Relaxed structures: Hf2ZrSe6

Sheets with different numbers of (0001) layers were taken from layered Hf2ZrSe6, stacked as in the bulk. Each sheet stands free in vacuum, and its atoms and in-plane lattice relaxed.

A sheet of Hf2ZrSe6 (R-3), 1 layer, relaxed in PBE+D3(BJ):
9
Lattice="6.4774 0 0 -3.2387 5.6096 0 0 0 16.1819" pbc="T T F"
Se 2.173 0 6.503
Se -1.087 1.882 6.503
Se 2.152 3.727 6.503
Zr 0 0 8.091
Hf 3.239 1.87 8.091
Hf 0 3.74 8.091
Se 4.304 0 9.679
Se 1.087 1.882 9.679
Se -2.152 3.727 9.679

A sheet of Hf2ZrSe6 (R-3), 2 layers, relaxed in PBE+D3(BJ):
18
Lattice="6.4635 0 0 -3.2318 5.5976 0 0 0 22.253" pbc="T T F"
Se 2.167 0 6.49
Se -1.084 1.877 6.49
Se 2.148 3.72 6.49
Zr 0 0 8.087
Hf 3.232 1.866 8.08
Hf 0 3.732 8.08
Se 4.294 0 9.67
Se 1.085 1.879 9.67
Se -2.147 3.718 9.67
Se -1.062 1.866 12.583
Se 2.147 3.745 12.583
Se -1.085 5.584 12.583
Hf 0 0 14.173
Zr 3.232 1.866 14.166
Hf 0 3.732 14.173
Se 1.064 1.866 15.763
Se -2.148 3.743 15.763
Se 1.084 5.586 15.763
